Relaxed structures from a DFT study of Li on Si's site in Si3N4 (P31c)

They can include metastable forms and reference structures, such as a clean host or a free molecule. Learned potentials proposed many of the starting structures, and made any amorphous part.

A periodic cell (LiN48Si35, charge -2, atomic moments summing to 0.7 μB), relaxed in r2SCAN:
84
Lattice="3.8763 -6.7139 5.6197 -7.7525 0 5.6197 -3.8763 -6.7139 -5.6197" pbc="T T T"
N -3.875 -6.72 -3.956
N -2.669 -8.839 -2.605
N -6.329 -6.714 -2.59
N -2.623 -4.625 -2.585
N -1.598 -11.125 -1.293
N -5.094 -9.29 -1.306
N -8.783 -6.415 -1.284
N -1.018 -6.412 -1.277
N -5.545 -4.433 -1.261
N -1.164 -2.626 -1.278
Si -5.507 -6.148 -1.16
Si -3.55 -8.47 -1.127
N -3.876 -6.737 -1.101
Si -2.546 -5.616 -1.142
Si -1.396 -9.969 0.025
Si -6.194 -9.609 -0.015
Si -7.992 -7.278 -0.009
Si -5.253 -3.245 -0.029
Si -2.323 -2.885 -0.009
Si -0.229 -7.258 0.056
N -2.709 -8.985 0.169
N -6.36 -6.754 0.203
N -2.685 -4.565 0.206
N -1.155 -10.836 1.542
N -5.611 -9.044 1.531
N -8.791 -7.019 1.523
N -0.915 -6.898 1.505
N -5.035 -4.006 1.534
N -1.69 -2.312 1.516
Si 0.307 -11.725 1.646
Si -10.317 -7.844 1.645
Si -5.544 -7.311 1.633
N -4.001 -6.619 1.642
Si -3.583 -4.975 1.637
Si -1.63 -0.58 1.641
Li -2.532 -7.825 1.654
N -3.867 -11.203 2.501
N -7.755 -4.476 2.493
N 0.024 -4.441 2.56
Si -4.088 -12.875 2.808
Si -2.296 -10.493 2.823
Si -5.2 -10.149 2.81
Si -7.989 -6.168 2.816
Si -0.196 -6.16 2.771
Si -6.186 -3.805 2.799
Si 1.595 -3.811 2.842
Si -9.113 -3.449 2.809
Si -1.346 -3.432 2.808
N -6.49 -11.324 3.015
N -6.358 -6.709 3.024
N 1.465 -6.674 3.03
N -2.637 -4.578 3.019
N -6.552 -2.124 3.04
N -2.617 -8.909 3.154
N -5.062 -9.328 4.346
N -0.993 -6.368 4.345
N -5.577 -4.406 4.329
Si -3.547 -8.447 4.423
N -3.868 -6.714 4.381
Si -5.504 -6.15 4.426
Si 2.271 -6.121 4.446
Si -2.539 -5.6 4.414
Si -6.431 -12.297 4.451
Si -7.446 -1.705 4.457
N -7.767 -8.952 5.324
N -0.007 -8.932 5.286
N -3.9 -2.249 5.298
Si -6.207 -9.592 5.619
Si -0.215 -7.244 5.604
Si -5.24 -3.288 5.618
N -6.527 -11.299 5.846
N -6.277 -6.776 5.797
N 1.436 -6.733 5.831
N -2.682 -4.588 5.812
N -6.517 -2.126 5.838
N -2.664 -8.821 5.869
N -5.57 -9.035 7.16
N -1.015 -7.028 7.153
N -5.031 -4.089 7.153
Si -2.555 -7.832 7.267
Si -5.509 -7.294 7.251
N -3.868 -6.71 7.253
Si -3.556 -5.009 7.253
N -3.858 -6.721 10.09

A periodic cell (LiN48Si35, atomic moments summing to 0.7 μB), relaxed in r2SCAN:
84
Lattice="3.8763 -6.7139 5.6197 -7.7525 0 5.6197 -3.8763 -6.7139 -5.6197" pbc="T T T"
N -3.874 -6.731 -3.941
N -2.663 -8.851 -2.592
N -6.324 -6.705 -2.578
N -2.631 -4.625 -2.574
N -1.622 -11.141 -1.293
N -5.065 -9.328 -1.288
N -8.783 -6.412 -1.28
N -1.031 -6.406 -1.266
N -5.541 -4.437 -1.257
N -1.164 -2.627 -1.274
Si -3.569 -8.458 -1.155
N -3.878 -6.742 -1.069
Si -5.516 -6.155 -1.138
Si -2.564 -5.603 -1.131
Si -1.359 -10.026 0.025
Si -6.201 -9.617 -0.009
Si -8.002 -7.281 -0.006
Si -0.178 -7.249 -0.014
Si -5.247 -3.252 -0.022
Si -2.314 -2.884 -0.003
N -2.657 -8.953 0.164
N -6.371 -6.755 0.22
N -2.679 -4.568 0.231
N -1.155 -10.859 1.543
N -5.6 -9.046 1.529
N -8.797 -7.024 1.531
N -0.909 -6.853 1.487
N -5.042 -3.999 1.536
N -1.692 -2.317 1.53
Si -10.316 -7.851 1.642
Li -2.561 -7.794 1.649
Si -5.574 -7.314 1.648
Si 0.32 -11.744 1.654
N -4.014 -6.61 1.664
Si -3.601 -4.95 1.651
Si -1.631 -0.583 1.652
N -3.868 -11.196 2.495
N -7.76 -4.474 2.496
N 0.022 -4.46 2.525
Si -4.088 -12.882 2.817
Si -2.285 -10.545 2.826
Si -5.222 -10.162 2.805
Si -8 -6.158 2.81
Si -0.162 -6.146 2.846
Si -6.193 -3.805 2.801
Si 1.61 -3.82 2.825
Si -9.115 -3.45 2.818
Si -1.353 -3.439 2.805
N -6.501 -11.325 3.018
N -6.381 -6.722 3.038
N 1.463 -6.702 3.036
N -2.631 -4.587 3.02
N -6.558 -2.127 3.036
N -2.597 -8.918 3.129
N -5.06 -9.333 4.338
N -3.868 -6.721 4.344
N -5.574 -4.406 4.325
Si -3.559 -8.446 4.431
N -1 -6.393 4.351
Si -5.5 -6.138 4.41
Si -2.544 -5.599 4.418
Si -6.431 -12.306 4.45
Si 2.278 -6.148 4.458
Si -7.444 -1.712 4.461
N -0.005 -8.943 5.289
N -3.897 -2.252 5.298
N -7.768 -8.948 5.37
Si -6.182 -9.612 5.634
Si -0.209 -7.26 5.626
Si -5.239 -3.291 5.613
N -6.542 -11.302 5.843
N -2.652 -8.814 5.847
N -6.269 -6.759 5.798
N 1.437 -6.738 5.84
N -2.675 -4.597 5.816
N -6.518 -2.135 5.843
N -5.029 -4.101 7.147
N -5.565 -9.034 7.162
Si -5.493 -7.299 7.249
N -1.014 -7.03 7.16
N -3.866 -6.717 7.239
Si -2.551 -7.835 7.268
Si -3.555 -5.019 7.251
N -3.856 -6.728 10.091

A periodic cell (LiN48Si35, atomic moments summing to 2 μB), relaxed in r2SCAN:
84
Lattice="3.8763 -6.7139 5.6197 -7.7525 0 5.6197 -3.8763 -6.7139 -5.6197" pbc="T T T"
N -3.875 -6.726 -3.945
N -2.66 -8.852 -2.596
N -6.327 -6.702 -2.585
N -2.629 -4.617 -2.584
N -1.627 -11.137 -1.299
N -5.066 -9.324 -1.288
N -8.782 -6.405 -1.281
N -1.034 -6.404 -1.269
N -5.539 -4.431 -1.257
N -1.165 -2.624 -1.276
Si -3.569 -8.454 -1.164
N -3.877 -6.737 -1.072
Si -5.515 -6.149 -1.15
Si -2.563 -5.597 -1.143
Si -1.36 -10.024 0.018
Si -6.203 -9.609 -0.008
Si -7.998 -7.273 -0.007
Si -0.182 -7.243 -0.012
Si -5.243 -3.251 -0.018
Si -2.317 -2.882 -0.006
N -2.662 -8.952 0.162
N -6.365 -6.747 0.211
N -2.678 -4.568 0.222
N -1.155 -10.852 1.539
N -5.594 -9.038 1.526
N -8.799 -7.02 1.527
N -0.913 -6.857 1.484
N -5.043 -4.001 1.539
N -1.693 -2.313 1.524
Si 0.319 -11.74 1.647
Si -10.318 -7.847 1.641
Li -2.564 -7.791 1.647
Si -5.573 -7.305 1.644
Si -3.597 -4.947 1.648
Si -1.631 -0.579 1.647
N -4.014 -6.604 1.664
N -3.869 -11.185 2.493
N -7.761 -4.474 2.496
N 0.014 -4.459 2.524
Si -4.089 -12.873 2.815
Si -2.282 -10.546 2.824
Si -5.23 -10.159 2.8
Si -7.999 -6.159 2.807
Si -0.169 -6.15 2.839
Si -6.195 -3.8 2.802
Si 1.603 -3.822 2.818
Si -9.112 -3.443 2.813
Si -1.357 -3.432 2.802
N -6.506 -11.322 3.017
N -6.377 -6.715 3.038
N 1.461 -6.701 3.029
N -2.632 -4.583 3.022
N -6.557 -2.121 3.036
N -2.597 -8.915 3.13
N -5.059 -9.327 4.33
N -3.872 -6.719 4.343
N -1.006 -6.392 4.348
N -5.576 -4.403 4.324
Si -6.433 -12.303 4.449
Si -3.558 -8.442 4.437
Si -5.506 -6.135 4.416
Si -2.545 -5.595 4.421
Si 2.272 -6.144 4.453
Si -7.446 -1.707 4.459
N -0.006 -8.938 5.284
N -3.897 -2.245 5.296
N -7.773 -8.944 5.365
Si -6.184 -9.604 5.625
Si -0.212 -7.255 5.621
Si -5.239 -3.285 5.61
N -6.539 -11.295 5.839
N -2.65 -8.815 5.85
N -6.271 -6.756 5.804
N 1.434 -6.734 5.837
N -2.675 -4.589 5.814
N -6.518 -2.13 5.841
N -5.031 -4.097 7.143
N -5.566 -9.032 7.155
Si -5.487 -7.298 7.248
N -1.014 -7.022 7.157
N -3.861 -6.711 7.236
Si -3.556 -5.013 7.247
Si -2.548 -7.832 7.268
N -3.86 -6.723 10.087

A periodic cell (LiN48Si35, charge -1), relaxed in r2SCAN:
84
Lattice="3.8763 -6.7139 5.6197 -7.7525 0 5.6197 -3.8763 -6.7139 -5.6197" pbc="T T T"
N -3.855 -6.681 -4.006
N -2.658 -8.832 -2.636
N -6.351 -6.696 -2.589
N -2.624 -4.551 -2.619
N -1.623 -11.205 -1.46
N -8.801 -6.361 -1.272
N -1.134 -6.381 -1.322
N -1.138 -2.621 -1.252
N -4.949 -9.334 -1.245
Si -3.501 -8.346 -1.208
N -3.924 -6.658 -1.208
Si -5.545 -6.103 -1.172
Si -2.634 -5.517 -1.212
N -5.645 -4.376 -1.199
Si -6.152 -9.591 -0.011
Si -0.883 -7.474 -0.035
Si -7.989 -7.251 -0.019
Si -5.234 -3.252 0.029
Si -2.3 -2.857 0.017
Li -1.588 -10.22 0.05
N -2.373 -8.465 0.11
N -6.347 -6.732 0.21
N -2.696 -4.546 0.211
N -5.527 -9.014 1.519
N -8.779 -7.008 1.515
N -1.675 -2.283 1.547
Si 0.258 -11.654 1.632
Si -10.314 -7.814 1.612
Si -5.529 -7.277 1.626
N -1.115 -6.916 1.579
N -5.03 -4.06 1.563
Si -1.616 -0.53 1.631
N -1.161 -10.847 1.692
Si -2.601 -7.775 1.701
N -3.922 -6.667 1.669
Si -3.562 -4.977 1.653
N -3.865 -11.179 2.486
N -7.736 -4.496 2.529
N 0.014 -4.465 2.451
Si -4.105 -12.852 2.81
Si -2.282 -10.531 2.831
Si -5.198 -10.152 2.8
Si -7.995 -6.175 2.82
Si -0.203 -6.144 2.797
Si -6.18 -3.831 2.827
Si 1.6 -3.828 2.798
Si -9.069 -3.455 2.847
Si -1.306 -3.421 2.81
N -6.499 -11.282 3.001
N -2.683 -8.834 3.02
N 1.381 -6.803 3.009
N -6.357 -6.719 3.014
N -2.62 -4.554 3.034
N -6.532 -2.138 3.032
N -4.952 -9.371 4.339
N -1.009 -6.374 4.343
Si -6.479 -12.249 4.443
N -3.855 -6.696 4.439
Si -5.512 -6.194 4.417
Si 2.245 -6.122 4.395
Si -2.541 -5.566 4.446
N -5.584 -4.443 4.36
Si -3.532 -8.401 4.454
Si -7.426 -1.685 4.453
N -0.003 -8.933 5.326
N -3.857 -2.228 5.273
N -7.144 -8.227 5.388
Si -0.211 -7.237 5.62
Si -5.21 -3.271 5.593
Si -6.052 -9.559 5.652
N -6.615 -11.173 5.796
N -2.617 -8.788 5.848
N -6.287 -7.028 5.753
N 1.435 -6.733 5.814
N -2.657 -4.561 5.832
N -6.476 -2.1 5.812
N -5.038 -4.09 7.095
N -5.413 -9.07 7.182
N -1.029 -6.996 7.154
Si -2.555 -7.814 7.274
Si -5.491 -7.356 7.288
N -3.884 -6.696 7.269
Si -3.573 -4.991 7.255
N -3.866 -6.715 10.062

A periodic cell (LiN96Si71, charge -3), relaxed in r2SCAN:
168
Lattice="0 13.4278 0 11.6288 6.7139 0 -3.8763 6.7139 -11.2395" pbc="T T T"
Si 2.52 23.58 -11.232
Si 5.446 23.963 -11.237
N -2.643 8.833 -11.002
N 1.248 11.316 -11.014
N 5.306 13.368 -11.039
N -2.459 13.507 -10.973
N 1.203 15.559 -11.021
N -2.622 18.001 -11.023
N 5.011 18.1 -10.987
N 1.423 20.116 -11.021
N 5.068 22.278 -11.019
N 2.718 9.346 -9.696
N -1.679 11.115 -9.719
N 2.85 13.119 -9.705
N -1.149 16.054 -9.703
N 2.152 17.824 -9.688
N -1.017 19.812 -9.703
N 6.721 19.836 -9.702
N 6.064 24.54 -9.706
Si 1.317 12.308 -9.594
Si -1.643 12.847 -9.608
Si 6.132 12.868 -9.606
N 0 13.427 -9.581
N 7.771 13.402 -9.601
Si 0.316 15.126 -9.592
Si 8.02 15.145 -9.599
N 6.594 15.933 -9.552
Si -2.559 19.009 -9.606
Si 5.185 18.991 -9.629
Si 2.254 19.561 -9.593
Si 4.185 21.839 -9.588
N 3.861 20.165 -9.542
N 0.009 8.947 -8.742
N 3.866 15.663 -8.706
N 7.75 22.373 -8.735
Si -1.358 9.98 -8.458
Si -0.23 7.261 -8.428
Si 1.571 9.603 -8.427
Si 3.661 13.98 -8.427
Si -2.308 16.309 -8.436
Si 5.473 16.318 -8.436
Si 2.528 16.699 -8.42
Si 7.527 20.674 -8.446
Si 6.401 23.413 -8.433
N -2.59 8.796 -8.219
N 1.212 11.291 -8.205
N -2.455 13.441 -8.204
N 5.284 13.41 -8.198
N 1.239 15.538 -8.202
N -2.668 17.995 -8.216
N 5.075 18.011 -8.191
N 1.414 20.158 -8.205
N 5.118 22.265 -8.203
N -1.028 7.01 -6.889
N 2.181 9.021 -6.892
N -1.164 10.796 -6.907
N 6.592 10.802 -6.896
N 2.839 13.717 -6.894
N -1.691 15.736 -6.906
N 2.705 17.524 -6.883
N 6.725 20.447 -6.896
Si 2.241 7.283 -6.783
Si 0.303 11.719 -6.789
Si 8.061 11.732 -6.798
N -0.006 13.421 -6.776
N 7.741 13.429 -6.793
Si -1.639 13.999 -6.786
Si 6.106 14.013 -6.789
Si 1.313 14.544 -6.78
Si 9.065 14.544 -6.801
N 5.988 15.733 -6.827
Si 4.19 18.433 -6.788
N 3.871 20.14 -6.76
Si 5.191 21.257 -6.79
N 3.871 11.179 -5.931
N 0.001 17.902 -5.944
N 7.738 17.887 -5.919
Si -0.228 6.155 -5.611
Si 2.52 10.148 -5.618
Si 5.448 10.532 -5.618
Si 3.65 12.867 -5.617
Si -1.356 16.871 -5.635
Si 6.375 16.855 -5.6
Si 1.565 17.24 -5.61
Si 9.317 17.231 -5.633
Si 7.52 19.579 -5.621
N 1.417 6.687 -5.393
N 5.079 8.844 -5.403
N 1.239 11.307 -5.403
N 9.001 11.325 -5.422
N 5.294 13.382 -5.399
N 8.952 15.547 -5.406
N 1.201 15.552 -5.394
N 5.106 18.026 -5.384
N 9.168 20.097 -5.407
N -1.173 2.625 -4.131
N -1.031 6.394 -4.078
N 2.717 9.325 -4.092
N 6.057 11.101 -4.087
N 2.838 13.11 -4.086
N 6.594 16.049 -4.062
N 2.175 17.819 -4.076
N 9.964 17.79 -4.112
N 6.706 19.833 -4.096
Si 2.237 6.127 -3.962
N 3.867 6.708 -3.964
Si 4.192 8.406 -3.974
Si 1.301 12.302 -3.974
Si 9.059 12.284 -3.967
Si 6.117 12.835 -3.972
N -0.022 13.417 -3.974
N 7.745 13.42 -3.991
Si 0.28 15.131 -3.962
Si 8.06 15.119 -3.976
Si 5.186 19.017 -3.97
Si 9.979 19.524 -3.977
N 7.747 8.921 -3.164
N 0.003 8.933 -3.132
N 3.876 15.659 -3.139
Si -0.229 7.245 -2.786
Si 7.541 7.24 -2.812
Si 1.571 9.586 -2.813
Si 9.341 9.574 -2.786
Si 6.425 9.968 -2.81
Si 3.638 13.977 -2.804
Si 5.44 16.315 -2.797
Si 2.519 16.686 -2.794
Si 10.28 16.678 -2.815
N 1.428 6.745 -2.583
N 5.119 8.819 -2.592
N 1.205 11.271 -2.6
N 8.916 11.269 -2.613
N 5.284 13.444 -2.595
N 1.259 15.509 -2.604
N 8.993 15.537 -2.596
N 5.09 18.005 -2.584
N 9.12 20.005 -2.592
N 9.986 8.893 -1.441
N 2.754 4.044 -1.268
N 6.718 7.009 -1.278
N 2.203 9.027 -1.287
N 6.58 10.801 -1.292
N 2.837 13.726 -1.275
N 10.6 13.765 -1.264
N 6.039 15.74 -1.263
N 10.477 17.488 -1.277
Si 4.179 4.996 -1.159
N 3.873 6.704 -1.156
Si 9.991 7.278 -1.216
Si 5.191 7.827 -1.167
Si 0.317 11.704 -1.165
N 0.002 13.38 -1.169
N 7.735 13.441 -1.207
Si 6.122 13.999 -1.172
Si 9.061 14.538 -1.163
Si 2.237 7.29 -1.14
Si 8.092 11.708 -1.127
Si 1.28 14.551 -1.146
N 0.103 4.567 -0.459
N 3.882 11.185 -0.317
N 7.746 17.894 -0.311
Si 1.501 3.829 -0.026
Si 7.541 6.16 -0.002
Si 2.539 10.146 -0.004
Li 10.275 10.1 -0.022
Si 5.462 10.535 -0.004
Si 11.408 12.821 -0.01
Si 3.656 12.874 -0.004

A periodic cell (LiN96Si71, charge -1), relaxed in r2SCAN:
168
Lattice="0 13.4278 0 11.6288 6.7139 0 -3.8763 6.7139 -11.2395" pbc="T T T"
Si -2.189 10.554 -11.212
Si 2.53 23.588 -11.237
N -2.721 8.933 -11.052
N -2.403 13.086 -11.106
N 5.35 18.334 -11.117
N 1.261 11.324 -11.021
N 5.305 13.419 -11.043
N 1.213 15.559 -11.024
Li 5.532 16.315 -11.036
N -2.616 18.009 -11.03
N 1.399 20.111 -11.022
N 5.057 22.288 -11.033
N 2.717 9.345 -9.703
N -1.577 11.058 -9.664
N 2.854 13.127 -9.713
N -1.166 16.021 -9.721
N 2.207 17.823 -9.712
N -1.027 19.82 -9.712
N 6.647 19.881 -9.66
N 6.066 24.554 -9.713
Si 1.328 12.305 -9.596
Si -1.61 12.774 -9.572
Si 6.134 12.88 -9.615
N -0.001 13.422 -9.597
N 7.767 13.442 -9.624
Si 0.316 15.119 -9.602
Si 8.007 15.191 -9.602
Si -2.57 19.026 -9.615
Si 2.22 19.561 -9.596
N 3.83 20.16 -9.568
Si 4.18 21.85 -9.597
N 6.598 16.023 -9.532
Si 5.144 19.044 -9.523
N 7.746 22.381 -8.757
N 0.032 8.922 -8.724
N 3.883 15.666 -8.745
Si -2.314 16.317 -8.45
Si -0.229 7.243 -8.426
Si 1.584 9.604 -8.422
Si -1.319 9.937 -8.401
Si 3.665 13.975 -8.433
Si 5.481 16.304 -8.373
Si 2.534 16.692 -8.425
Si 7.53 20.695 -8.449
Si 6.394 23.421 -8.439
N -2.59 8.79 -8.227
N 1.22 11.29 -8.207
N -2.457 13.438 -8.238
N 5.294 13.428 -8.206
N 1.245 15.537 -8.217
N -2.677 18.003 -8.232
N 5.031 17.992 -8.193
N 1.408 20.133 -8.199
N 5.115 22.261 -8.213
N -1.037 6.998 -6.897
N 2.194 9.019 -6.892
N -1.15 10.787 -6.887
N 6.587 10.8 -6.9
N 2.848 13.724 -6.901
N -1.696 15.733 -6.926
N 2.703 17.511 -6.889
N 6.73 20.454 -6.903
Si 2.242 7.284 -6.79
Si 0.315 11.716 -6.784
Si 8.056 11.726 -6.809
N -0.003 13.418 -6.793
N 7.737 13.423 -6.797
Si -1.634 13.999 -6.803
Si 6.106 14.001 -6.781
Si 1.317 14.541 -6.793
Si 9.061 14.534 -6.806
N 5.988 15.727 -6.805
Si 4.166 18.435 -6.767
N 3.873 20.141 -6.773
Si 5.194 21.264 -6.787
N 0 17.894 -5.951
N 3.873 11.176 -5.916
N 7.741 17.891 -5.926
Si -0.226 6.148 -5.627
Si 2.524 10.14 -5.608
Si 5.452 10.535 -5.611
Si 3.646 12.865 -5.616
Si -1.357 16.863 -5.649
Si 6.382 16.864 -5.59
Si 1.56 17.233 -5.618
Si 9.319 17.233 -5.629
Si 7.526 19.586 -5.63
N 1.417 6.682 -5.409
N 5.08 8.848 -5.399
N 1.246 11.302 -5.399
N 8.996 11.313 -5.436
N 5.291 13.377 -5.397
N 1.206 15.547 -5.408
N 8.95 15.548 -5.417
N 5.111 18.033 -5.392
N 9.176 20.098 -5.425
N -1.036 6.396 -4.101
N 2.707 9.314 -4.075
N 6.07 11.107 -4.074
N 2.834 13.111 -4.086
N -1.165 16.043 -4.141
N 6.591 16.047 -4.07
N 2.189 17.818 -4.093
N 9.966 17.799 -4.114
N 6.713 19.845 -4.106
Si 2.24 6.125 -3.99
N 3.868 6.713 -3.969
Si 4.193 8.414 -3.969
Si 1.307 12.289 -3.97
Si 9.059 12.294 -4.008
Si 6.113 12.841 -3.971
N -0.01 13.413 -3.979
N 7.744 13.425 -3.989
Si 0.293 15.124 -3.985
Si 8.054 15.125 -3.996
Si 5.194 19.029 -3.98
Si 9.99 19.532 -3.994
N 7.761 8.93 -3.173
N 3.887 15.655 -3.156
N -0.021 8.919 -3.1
Si -0.252 7.23 -2.796
Si 7.549 7.247 -2.826
Si 1.555 9.561 -2.797
Si 9.353 9.572 -2.811
Si 6.446 9.971 -2.811
Si 3.631 13.979 -2.812
Si 5.447 16.317 -2.808
Si 2.54 16.683 -2.823
Si 10.272 16.698 -2.815
N 1.401 6.715 -2.615
N 5.128 8.845 -2.587
N 1.209 11.256 -2.592
N 8.95 11.282 -2.638
N 5.271 13.435 -2.59
N 1.255 15.537 -2.619
N 8.96 15.583 -2.613
N 5.115 18.009 -2.602
N 9.138 20.037 -2.609
N 9.991 8.935 -1.426
N 2.809 4.028 -1.284
N 6.731 7.025 -1.288
N 2.157 8.962 -1.251
N 10.478 13.712 -1.32
N 2.826 13.753 -1.272
N 6.035 15.746 -1.265
N 10.473 17.51 -1.279
Si 4.227 5.007 -1.18
N 3.895 6.708 -1.188
Si 2.238 7.212 -1.198
Si 10.003 7.292 -1.237
Si 5.202 7.836 -1.177
N 6.669 10.776 -1.242
Si 0.32 11.714 -1.169
Si 8.116 11.769 -1.207
N 0.009 13.401 -1.177
N 7.698 13.456 -1.204
Si 6.08 14.011 -1.17
Si 1.271 14.583 -1.168
Si 8.991 14.594 -1.206
N 0.618 5.18 -0.251
N 3.882 11.174 -0.329
N 7.752 17.909 -0.317
Si 7.544 6.172 -0.01
Si 2.529 10.128 -0.011
Si 5.464 10.532 -0.004
Si 10.725 12.579 -0.044
Si 3.633 12.869 -0.012
Si 9.324 17.262 -0.002

A periodic cell (LiN96Si71, charge +1), relaxed in r2SCAN:
168
Lattice="0 13.4278 0 11.6288 6.7139 0 -3.8763 6.7139 -11.2395" pbc="T T T"
Li 6.229 16.497 -11.225
Si 1.582 17.245 -11.236
N 5.389 18.349 -11.162
Si 2.534 23.589 -11.234
Si 5.448 23.994 -11.238
Si -1.814 10.277 -11.112
Si 7.457 19.866 -11.125
N -2.666 8.86 -11.031
N 1.235 11.309 -11.016
N -2.486 13.304 -11.044
N 5.308 13.405 -11.041
N 1.208 15.562 -11.018
N -2.615 18.019 -11.022
N 1.429 20.116 -11.021
N 5.061 22.3 -11.021
N 2.714 9.353 -9.698
N -1.646 11.091 -9.661
N 2.849 13.133 -9.71
N -1.16 16.036 -9.719
N 2.233 17.829 -9.722
N -1.017 19.841 -9.715
N 6.07 24.558 -9.71
Si 1.328 12.314 -9.59
Si -1.63 12.848 -9.58
Si 6.133 12.879 -9.609
N -0.009 13.424 -9.603
N 7.77 13.439 -9.608
Si 0.317 15.13 -9.594
Si -2.556 19.033 -9.611
Si 2.248 19.563 -9.594
N 6.714 19.975 -9.606
N 3.871 20.172 -9.587
Si 4.185 21.878 -9.583
Si 8.02 15.16 -9.549
N 6.642 16.049 -9.536
Si 5.224 19.127 -9.49
N 0.015 8.952 -8.751
N 3.891 15.673 -8.732
N 7.764 22.416 -8.728
Si -0.219 7.256 -8.428
Si 1.582 9.616 -8.418
Si 3.669 13.985 -8.429
Si -2.289 16.347 -8.44
Si 5.484 16.31 -8.399
Si 2.543 16.696 -8.431
Si 6.398 23.443 -8.426
Si -1.325 9.955 -8.345
Si 7.557 20.763 -8.336
N -2.585 8.806 -8.201
N 1.201 11.299 -8.208
N -2.451 13.448 -8.206
N 5.302 13.443 -8.208
N 1.251 15.546 -8.216
N -2.655 18.027 -8.223
N 5.07 18.019 -8.222
N 1.426 20.161 -8.21
N 5.127 22.271 -8.202
N -1.018 7.021 -6.893
N 2.184 9.032 -6.891
N -1.149 10.816 -6.87
N 6.591 10.822 -6.895
N 2.854 13.732 -6.9
N -1.677 15.745 -6.927
N 2.715 17.528 -6.901
N 6.729 20.476 -6.852
Si 2.246 7.298 -6.785
Si 0.326 11.739 -6.772
Si 8.062 11.743 -6.809
N 0.01 13.436 -6.785
N 7.745 13.439 -6.788
Si -1.614 14.016 -6.777
Si 6.111 14.016 -6.78
Si 9.072 14.539 -6.782
Si 1.331 14.555 -6.788
N 6.003 15.742 -6.824
Si 4.178 18.446 -6.783
N 3.879 20.151 -6.781
Si 5.189 21.283 -6.768
N 0.014 17.91 -5.954
N 3.874 11.19 -5.927
N 7.746 17.9 -5.923
Si -1.343 16.881 -5.662
Si -0.216 6.159 -5.625
Si 2.529 10.157 -5.611
Si 5.449 10.55 -5.615
Si 3.652 12.877 -5.619
Si 6.386 16.871 -5.599
Si 1.574 17.246 -5.627
Si 9.317 17.245 -5.612
Si 7.534 19.587 -5.601
N 1.423 6.697 -5.399
N 5.077 8.863 -5.391
N 1.252 11.318 -5.394
N 9.013 11.332 -5.447
N 5.297 13.393 -5.396
N 1.222 15.562 -5.403
N 8.962 15.558 -5.404
N 5.111 18.036 -5.403
N 9.181 20.11 -5.41
N -1.165 16.051 -4.164
N -1.031 6.403 -4.086
N 2.714 9.329 -4.083
N 6.066 11.11 -4.078
N 2.847 13.123 -4.083
N 6.596 16.054 -4.072
N 2.192 17.826 -4.087
N 9.967 17.809 -4.107
N 6.708 19.828 -4.09
Si 2.248 6.132 -3.987
N 3.871 6.716 -3.964
Si 4.188 8.419 -3.971
Si 1.314 12.31 -3.97
Si 9.059 12.3 -4.021
Si 6.12 12.842 -3.98
N -0.011 13.426 -3.971
N 7.75 13.431 -3.979
Si 0.288 15.133 -3.994
Si 8.057 15.131 -3.994
Si 5.189 19.026 -3.989
Si 9.99 19.538 -3.983
N 7.743 8.905 -3.178
N 0.003 8.958 -3.141
N 3.891 15.659 -3.119
Si -0.211 7.281 -2.85
Si 9.333 9.549 -2.861
Si 2.528 16.669 -2.851
Si 7.534 7.225 -2.813
Si 1.575 9.606 -2.813
Si 6.423 9.95 -2.837
Si 3.656 13.971 -2.809
Si 5.46 16.317 -2.805
Si 10.279 16.709 -2.819
N 8.907 11.255 -2.68
N 1.408 6.711 -2.595
N 5.111 8.835 -2.584
N 1.218 11.285 -2.589
N 5.302 13.441 -2.585
N 1.247 15.536 -2.613
N 8.98 15.568 -2.611
N 5.1 18.008 -2.6
N 9.118 20.004 -2.598
N 9.992 8.889 -1.496
N 2.766 4.076 -1.288
N 6.709 7.012 -1.278
N 2.165 9.006 -1.269
N 6.627 10.764 -1.268
Si 8.043 11.717 -1.297
N 2.845 13.75 -1.272
N 10.619 13.887 -1.27
N 6.066 15.74 -1.266
N 10.479 17.498 -1.275
Si 4.25 5.046 -1.188
N 3.866 6.718 -1.16
Si 2.236 7.274 -1.186
Si 9.988 7.258 -1.24
Si 5.196 7.845 -1.167
Si 0.322 11.706 -1.163
N 0.001 13.389 -1.169
N 7.765 13.42 -1.182
Si 6.114 14.006 -1.165
Si 1.278 14.528 -1.204
Si 9.017 14.618 -1.189
N 10.449 11.72 -0.491
N 3.89 11.185 -0.32
N 7.746 17.914 -0.312
Si 7.543 6.18 -0.002
Si 2.535 10.149 -0.006
Si 3.655 12.875 -0.005
